Relaxed structures: In3GaSe4

In In3GaSe4, one Se atom in 16 (site 2 of 4) was replaced by P or Sb. All runs used one cell of 32 atoms, in which the atoms and the lattice relaxed.

P substituting for Se (site 2 of 4) in In3GaSe4 (P3m1), 1 in 16, spin-polarized, relaxed in PBE+D3(BJ) (VASP):
{"group": "P3m1", "cell": {"a": 7.959, "c": 16.352}, "sites": [["Ga", "1a", 0, 0, 0.6663], ["Ga", "3d", 0.5004, 0.0007, 0.6667], ["In", "1a", 0, 0, 0.8268], ["In", "1b", "1/3", "2/3", 0.1649], ["In", "1b", "1/3", "2/3", 0.3354], ["In", "3d", 0.3151, 0.1576, 0.1618], ["In", "3d", 0.334, 0.167, 0.3329], ["In", "3d", 0.5005, 0.001, 0.8277], ["P", "1a", 0, 0, 0.0854], ["Se", "1a", 0, 0, 0.4142], ["Se", "1b", "1/3", "2/3", 0.6009], ["Se", "1b", "1/3", "2/3", 0.9065], ["Se", "3d", 0.3318, 0.1659, 0.9074], ["Se", "3d", 0.3334, 0.1667, 0.6001], ["Se", "3d", 0.5006, 0.0011, 0.415], ["Se", "3d", 0.501, 0.0019, 0.0883]]}

Sb substituting for Se (site 2 of 4) in In3GaSe4 (P3m1), 1 in 16, spin-polarized, relaxed in PBE+D3(BJ) (VASP):
{"group": "P3m1", "cell": {"a": 7.96, "c": 16.656}, "sites": [["Ga", "1a", 0, 0, 0.6645], ["Ga", "3d", 0.0001, 0.5, 0.6654], ["In", "1a", 0, 0, 0.8219], ["In", "1b", "1/3", "2/3", 0.1685], ["In", "1b", "1/3", "2/3", 0.3364], ["In", "3d", 0.0009, 0.5004, 0.8233], ["In", "3d", 0.3221, 0.1611, 0.1698], ["In", "3d", 0.3347, 0.1673, 0.3372], ["Sb", "1a", 0, 0, 0.0677], ["Se", "1a", 0, 0, 0.4163], ["Se", "1b", "1/3", "2/3", 0.6003], ["Se", "1b", "1/3", "2/3", 0.9027], ["Se", "3d", 0.0011, 0.5006, 0.417], ["Se", "3d", 0.3328, 0.1664, 0.9015], ["Se", "3d", 0.3339, 0.1669, 0.6], ["Se", "3d", 0.5015, 0.003, 0.0931]]}
